MnZn6CoN2 (I4/mmm)

MnZn6CoN2 was derived from Co4N (Pm-3m) by replacing 75% of the Co by Zn in an ordered pattern, then replacing 50% of the Co by Mn in an ordered pattern.

PBEsol: plane-wave DFT (our DFT code), gave the structure
PET-OMat-S: machine-learned potential, relaxed for itself

Computing times, on virtual CPUs of a shared AMD EPYC server
Method | k-points | One run
PBEsol (our DFT code) | 7×7×7 | 51 s on 1 CPU
r2SCAN (our DFT code) | 7×7×7 | 64 s on 1 CPU
TM (VASP) | 7×7×7 | not given
PET-OMat-S | n/a | under 1 s on 1 CPU
PBEsol+DMFT (w2dynamics) | 8×8×8 | not given
One run is the wall time to compute the 10-atom cell from scratch, at fixed geometry with those k-points, plus any analysis of its bands, orbitals and charges, which differs between methods. DMFT's k-points and times are for primitive cells, which can have fewer atoms, and one run covers its bands and all the iterations of its loop.

A machine-learned potential finds that this structure, once disturbed, distorts and gains at least 141 meV per atom. The formation energy's elemental references include antiferromagnetic fcc Mn. Bulk MnZn6CoN2 was computed with parallel spins. At its relaxed geometry under PBEsol, one antiparallel start ends about 30 meV per magnetic atom higher, and no other order was tried.

The crystal is tetragonal (I4/mmm). Its primitive cell in extended XYZ format, in Å:
10
Lattice="-3.5914 2.9491 2.9491 -3.5914 -2.9491 -2.9491 3.5914 -2.9491 2.9491" pbc="T T T"
N -1.782 0 2.949
N -1.81 -2.949 0
Zn 0 0 0
Zn -3.591 0 0
Zn -1.796 -1.475 -1.475
Zn -1.796 1.475 1.475
Zn -1.796 -1.475 1.475
Zn 1.796 -1.475 1.475
Mn 0 -2.949 0
Co 0 0 2.949

Formation energy (eV/atom): PET-OMat-S gives 0.218
Volume per atom (Å³): PET-OMat-S gives 13.13
Bulk modulus (GPa): PET-OMat-S gives 81

The hybrid HSE06 in our DFT code has no result, as its electronic state failed the program's own checks. The hybrid HSE06 in the program VASP has no result, as it failed a test of convergence. Dynamical mean-field theory (PBEsol+DMFT in w2dynamics; U = 8.1 eV and J = 0.88 eV on Co d; U = 6.8 eV and J = 0.76 eV on Mn d; a static U of 6 eV on N p) describes the paramagnet at 600 K. Such results depend on U and J, and some true Mott insulators stay metals. The paramagnet is a bad metal, in which d electrons of Mn scatter too strongly to form quasiparticles, so it has no mass enhancement. It has unscreened d moments of up to 2.6 μB.

At 0 K, PBEsol finds it unstable, with imaginary vibration at the zone centre (down to 98i cm⁻¹). In PBEsol it is unstable against its elements.